Relaxed structures: HfGeTiSiO8

Hydrostatic pressure was applied to HfGeTiSiO8. The atoms and the lattice relaxed at each pressure.

HfGeTiSiO8 (I-4m2), unstable to distortion according to a learned potential, relaxed in PBEsol (VASP):
{"group": "I-4m2", "cell": {"a": 6.489, "c": 6.172}, "sites": [["Ge", "2c", 0, 0.5, 0.25], ["Hf", "2a", 0, 0, 0], ["O", "8i", 0, 0.1881, 0.3184], ["O", "8i", 0, 0.3101, 0.9591], ["Si", "2b", 0, 0, 0.5], ["Ti", "2d", 0, 0.5, 0.75]]}

HfGeTiSiO8 (I-4m2), unstable to distortion according to a learned potential, relaxed in BLYP (SIESTA):
{"group": "I-4m2", "cell": {"a": 6.672, "c": 6.331}, "sites": [["Ge", "2c", 0, 0.5, 0.25], ["Hf", "2a", 0, 0, 0], ["O", "8i", 0, 0.1835, 0.3181], ["O", "8i", 0, 0.3074, 0.9526], ["Si", "2b", 0, 0, 0.5], ["Ti", "2d", 0, 0.5, 0.75]]}

HfGeTiSiO8 (I-4m2), at 5 GPa, relaxed in PBEsol (VASP):
{"group": "I-4m2", "cell": {"a": 6.423, "c": 6.143}, "sites": [["Ge", "2c", 0, 0.5, 0.25], ["Hf", "2a", 0, 0, 0], ["O", "8i", 0, 0.1895, 0.3187], ["O", "8i", 0, 0.3104, 0.96], ["Si", "2b", 0, 0, 0.5], ["Ti", "2d", 0, 0.5, 0.75]]}

HfGeTiSiO8 (I-4m2), at 10 GPa, relaxed in PBEsol (VASP):
{"group": "I-4m2", "cell": {"a": 6.365, "c": 6.117}, "sites": [["Ge", "2c", 0, 0.5, 0.25], ["Hf", "2a", 0, 0, 0], ["O", "8i", 0, 0.1907, 0.3189], ["O", "8i", 0, 0.3107, 0.9607], ["Si", "2b", 0, 0, 0.5], ["Ti", "2d", 0, 0.5, 0.75]]}

HfGeTiSiO8 (I-4m2), at 20 GPa, relaxed in PBEsol (VASP):
{"group": "I-4m2", "cell": {"a": 6.268, "c": 6.067}, "sites": [["Ge", "2c", 0, 0.5, 0.25], ["Hf", "2a", 0, 0, 0], ["O", "8i", 0, 0.1924, 0.319], ["O", "8i", 0, 0.3114, 0.9621], ["Si", "2b", 0, 0, 0.5], ["Ti", "2d", 0, 0.5, 0.75]]}

HfGeTiSiO8 (I-4m2), at 20 GPa, relaxed in BLYP (SIESTA):
{"group": "I-4m2", "cell": {"a": 6.396, "c": 6.195}, "sites": [["Ge", "2c", 0, 0.5, 0.25], ["Hf", "2a", 0, 0, 0], ["O", "8i", 0, 0.1896, 0.319], ["O", "8i", 0, 0.3096, 0.9578], ["Si", "2b", 0, 0, 0.5], ["Ti", "2d", 0, 0.5, 0.75]]}
